Relaxed structures: MgYSn2

Films of MgYSn2 with (100) faces were cut to different thicknesses. Each has the bulk's composition, and bare surfaces. Indices refer to the conventional cell of the ordered crystal (I4/mmm). On the tetragonal axes of the simpler crystal in which Mg and Y aren't told apart, (100) is of the type {110}. The in-plane lattice was held at the bulk's, and all atoms relaxed.

The (100) surface of MgYSn2 (I4/mmm), 4.5 Å film, relaxed in r2SCAN (VASP):
8
Lattice="4.5591 0 0 0 9.4397 0 0 0 15.2528" pbc="T T F"
Mg 2.28 0 6.377
Sn 0 2.34 6.586
Y 2.28 4.72 6.586
Sn 0 7.1 6.586
Y 0 0 8.667
Sn 2.28 2.38 8.667
Sn 2.28 7.06 8.667
Mg 0 4.72 8.876

The (100) surface of MgYSn2 (I4/mmm), 4.5 Å film, relaxed in PBEsol (VASP):
8
Lattice="4.5055 0 0 0 9.387 0 0 0 15.2528" pbc="T T F"
Mg 2.253 0 6.368
Sn 0 2.344 6.594
Y 2.253 4.693 6.611
Sn 0 7.043 6.594
Y 0 0 8.641
Sn 2.253 2.349 8.659
Sn 2.253 7.038 8.659
Mg 0 4.693 8.885

The (100) surface of MgYSn2 (I4/mmm), 6.8 Å film, relaxed in r2SCAN (VASP):
12
Lattice="4.5591 0 0 0 9.4397 0 0 0 17.5056" pbc="T T F"
Mg 2.28 0 6.36
Sn 0 2.364 6.436
Y 2.28 4.72 6.373
Sn 0 7.076 6.436
Y 0 0 8.753
Sn 2.28 2.393 8.753
Mg 0 4.72 8.753
Sn 2.28 7.047 8.753
Mg 2.28 0 11.145
Sn 0 2.364 11.07
Y 2.28 4.72 11.133
Sn 0 7.076 11.07

The (100) surface of MgYSn2 (I4/mmm), 6.8 Å film, relaxed in PBEsol (VASP):
12
Lattice="4.5055 0 0 0 9.387 0 0 0 17.5056" pbc="T T F"
Mg 2.253 0 6.387
Y 2.253 4.693 6.403
Sn 0 2.366 6.483
Sn 0 7.021 6.483
Y 0 0 8.753
Sn 2.253 2.381 8.753
Mg 0 4.693 8.753
Sn 2.253 7.006 8.753
Sn 0 2.366 11.023
Sn 0 7.021 11.023
Mg 2.253 0 11.119
Y 2.253 4.693 11.102

The (100) surface of MgYSn2 (I4/mmm), 9.0 Å film, relaxed in r2SCAN (VASP):
16
Lattice="4.5591 0 0 0 9.4397 0 0 0 19.7584" pbc="T T F"
Mg 2.28 0 6.379
Y 2.28 4.72 6.45
Sn 0 2.355 6.499
Sn 0 7.085 6.499
Y 0 0 8.719
Sn 2.28 2.387 8.678
Mg 0 4.72 8.737
Sn 2.28 7.053 8.678
Mg 2.28 0 11.022
Y 2.28 4.72 11.039
Sn 0 2.333 11.08
Sn 0 7.106 11.08
Y 0 0 13.309
Sn 2.28 2.365 13.259
Sn 2.28 7.075 13.259
Mg 0 4.72 13.379

The (100) surface of MgYSn2 (I4/mmm), 9.0 Å film, relaxed in PBEsol (VASP):
16
Lattice="4.5055 0 0 0 9.387 0 0 0 19.7584" pbc="T T F"
Mg 2.253 0 6.394
Sn 0 2.355 6.549
Y 2.253 4.693 6.503
Sn 0 7.032 6.549
Y 0 0 8.712
Sn 2.253 2.374 8.703
Sn 2.253 7.013 8.703
Mg 0 4.693 8.771
Mg 2.253 0 10.987
Y 2.253 4.693 11.046
Sn 0 2.32 11.055
Sn 0 7.067 11.055
Sn 2.253 2.338 13.209
Sn 2.253 7.049 13.209
Y 0 0 13.255
Mg 0 4.693 13.364
